Relaxed structures: In5GaNAs5

Hydrostatic pressure was applied to In5GaNAs5. The atoms and the lattice relaxed at each pressure.

In5GaNAs5 (Cm), relaxed in LDA (SIESTA):
{"group": "Cm", "cell": {"a": 21.218, "b": 4.106, "c": 7.161, "beta": 109.65}, "sites": [["As", "2a", 0.0071, 0.5, 0.5327], ["As", "2a", 0.0098, 0, 0.9881], ["As", "2a", 0.17, 0.5, 0.3343], ["As", "2a", 0.3275, 0, 0.6695], ["As", "2a", 0.3284, 0.5, 0.1483], ["Ga", "2a", 0.0598, 0, 0.723], ["In", "2a", 0.0419, 0.5, 0.2187], ["In", "2a", 0.1947, 0.5, 0.9885], ["In", "2a", 0.1978, 0, 0.5728], ["In", "2a", 0.3727, 0, 0.3781], ["In", "2a", 0.3818, 0.5, 0.8727], ["N", "2a", 0.1586, 0, 0.8232]]}

In5GaNAs5 (Cm), at 2 GPa, relaxed in r2SCAN (VASP):
{"group": "Cm", "cell": {"a": 21.173, "b": 4.095, "c": 7.146, "beta": 109.67}, "sites": [["As", "2a", 0.0073, 0.5, 0.5331], ["As", "2a", 0.0099, 0, 0.9878], ["As", "2a", 0.17, 0.5, 0.3339], ["As", "2a", 0.3277, 0, 0.6699], ["As", "2a", 0.3283, 0.5, 0.1481], ["Ga", "2a", 0.0595, 0, 0.723], ["In", "2a", 0.0418, 0.5, 0.2185], ["In", "2a", 0.1946, 0.5, 0.9891], ["In", "2a", 0.198, 0, 0.5725], ["In", "2a", 0.3726, 0, 0.3781], ["In", "2a", 0.3819, 0.5, 0.8728], ["N", "2a", 0.1584, 0, 0.8231]]}

In5GaNAs5 (Cm), at 2 GPa, relaxed in PBEsol (VASP):
{"group": "Cm", "cell": {"a": 21.103, "b": 4.074, "c": 7.126, "beta": 109.67}, "sites": [["As", "2a", 0.0064, 0.5, 0.5347], ["As", "2a", 0.0107, 0, 0.9897], ["As", "2a", 0.171, 0.5, 0.3332], ["As", "2a", 0.3272, 0, 0.6696], ["As", "2a", 0.3278, 0.5, 0.1455], ["Ga", "2a", 0.0598, 0, 0.7234], ["In", "2a", 0.0423, 0.5, 0.2224], ["In", "2a", 0.1941, 0.5, 0.9854], ["In", "2a", 0.1975, 0, 0.5729], ["In", "2a", 0.3719, 0, 0.377], ["In", "2a", 0.3829, 0.5, 0.873], ["N", "2a", 0.1584, 0, 0.8231]]}

In5GaNAs5 (Cm), at 2 GPa, relaxed in LDA (SIESTA):
{"group": "Cm", "cell": {"a": 21.018, "b": 4.064, "c": 7.1, "beta": 109.69}, "sites": [["As", "2a", 0.0065, 0.5, 0.5335], ["As", "2a", 0.0105, 0, 0.9892], ["As", "2a", 0.1708, 0.5, 0.3335], ["As", "2a", 0.3273, 0, 0.6697], ["As", "2a", 0.328, 0.5, 0.1466], ["Ga", "2a", 0.0594, 0, 0.7226], ["In", "2a", 0.0422, 0.5, 0.2209], ["In", "2a", 0.1943, 0.5, 0.9867], ["In", "2a", 0.1976, 0, 0.5728], ["In", "2a", 0.3721, 0, 0.3774], ["In", "2a", 0.3825, 0.5, 0.8732], ["N", "2a", 0.1586, 0, 0.8238]]}

In5GaNAs5 (Cm), at 4 GPa, relaxed in r2SCAN (VASP):
{"group": "Cm", "cell": {"a": 20.993, "b": 4.057, "c": 7.09, "beta": 109.69}, "sites": [["As", "2a", 0.0068, 0.5, 0.5341], ["As", "2a", 0.0104, 0, 0.9888], ["As", "2a", 0.1706, 0.5, 0.3332], ["As", "2a", 0.3275, 0, 0.6696], ["As", "2a", 0.328, 0.5, 0.1465], ["Ga", "2a", 0.0593, 0, 0.7231], ["In", "2a", 0.0419, 0.5, 0.2205], ["In", "2a", 0.1944, 0.5, 0.9878], ["In", "2a", 0.1978, 0, 0.5724], ["In", "2a", 0.3722, 0, 0.3774], ["In", "2a", 0.3825, 0.5, 0.8729], ["N", "2a", 0.1585, 0, 0.8238]]}

In5GaNAs5 (Cm), at 4 GPa, relaxed in PBEsol (VASP):
{"group": "Cm", "cell": {"a": 20.908, "b": 4.035, "c": 7.071, "beta": 109.68}, "sites": [["As", "2a", 0.0056, 0.5, 0.5356], ["As", "2a", 0.0117, 0, 0.9919], ["As", "2a", 0.172, 0.5, 0.3325], ["As", "2a", 0.3272, 0, 0.67], ["As", "2a", 0.3274, 0.5, 0.1432], ["Ga", "2a", 0.0593, 0, 0.7231], ["In", "2a", 0.0428, 0.5, 0.2257], ["In", "2a", 0.1937, 0.5, 0.9831], ["In", "2a", 0.1973, 0, 0.5727], ["In", "2a", 0.371, 0, 0.3756], ["In", "2a", 0.3838, 0.5, 0.8734], ["N", "2a", 0.1583, 0, 0.8231]]}

In5GaNAs5 (Cm), at 4 GPa, relaxed in LDA (SIESTA):
{"group": "Cm", "cell": {"a": 20.837, "b": 4.027, "c": 7.047, "beta": 109.72}, "sites": [["As", "2a", 0.0058, 0.5, 0.5342], ["As", "2a", 0.0113, 0, 0.9909], ["As", "2a", 0.1717, 0.5, 0.333], ["As", "2a", 0.3273, 0, 0.6701], ["As", "2a", 0.3276, 0.5, 0.1447], ["Ga", "2a", 0.059, 0, 0.7222], ["In", "2a", 0.0426, 0.5, 0.2236], ["In", "2a", 0.1939, 0.5, 0.9848], ["In", "2a", 0.1975, 0, 0.5728], ["In", "2a", 0.3714, 0, 0.3763], ["In", "2a", 0.3833, 0.5, 0.8736], ["N", "2a", 0.1585, 0, 0.8239]]}

In5GaNAs5 (Cm), at 6 GPa, relaxed in r2SCAN (VASP):
{"group": "Cm", "cell": {"a": 20.828, "b": 4.023, "c": 7.041, "beta": 109.71}, "sites": [["As", "2a", 0.0062, 0.5, 0.5352], ["As", "2a", 0.0111, 0, 0.9903], ["As", "2a", 0.1712, 0.5, 0.3325], ["As", "2a", 0.3274, 0, 0.6696], ["As", "2a", 0.3277, 0.5, 0.1447], ["Ga", "2a", 0.0591, 0, 0.7231], ["In", "2a", 0.0421, 0.5, 0.2229], ["In", "2a", 0.1942, 0.5, 0.9862], ["In", "2a", 0.1977, 0, 0.5722], ["In", "2a", 0.3717, 0, 0.3763], ["In", "2a", 0.3831, 0.5, 0.8729], ["N", "2a", 0.1585, 0, 0.824]]}

In5GaNAs5 (Cm), at 6 GPa, relaxed in PBEsol (VASP):
{"group": "Cm", "cell": {"a": 20.726, "b": 4.0, "c": 7.022, "beta": 109.68}, "sites": [["As", "2a", 0.0045, 0.5, 0.5364], ["As", "2a", 0.0129, 0, 0.9949], ["As", "2a", 0.1733, 0.5, 0.3322], ["As", "2a", 0.3268, 0.5, 0.1401], ["As", "2a", 0.3273, 0, 0.6707], ["Ga", "2a", 0.0586, 0, 0.7226], ["In", "2a", 0.0436, 0.5, 0.2297], ["In", "2a", 0.193, 0.5, 0.9806], ["In", "2a", 0.1973, 0, 0.5728], ["In", "2a", 0.3698, 0, 0.3736], ["In", "2a", 0.3849, 0.5, 0.8738], ["N", "2a", 0.1579, 0, 0.8226]]}

In5GaNAs5 (Cm), at 6 GPa, relaxed in LDA (SIESTA):
{"group": "Cm", "cell": {"a": 20.665, "b": 3.994, "c": 7.0, "beta": 109.72}, "sites": [["As", "2a", 0.0048, 0.5, 0.5348], ["As", "2a", 0.0125, 0, 0.9934], ["As", "2a", 0.1729, 0.5, 0.3324], ["As", "2a", 0.327, 0.5, 0.1422], ["As", "2a", 0.3274, 0, 0.6711], ["Ga", "2a", 0.0585, 0, 0.7215], ["In", "2a", 0.0433, 0.5, 0.2271], ["In", "2a", 0.1934, 0.5, 0.9821], ["In", "2a", 0.1974, 0, 0.5726], ["In", "2a", 0.3703, 0, 0.3749], ["In", "2a", 0.3844, 0.5, 0.8745], ["N", "2a", 0.1582, 0, 0.8233]]}
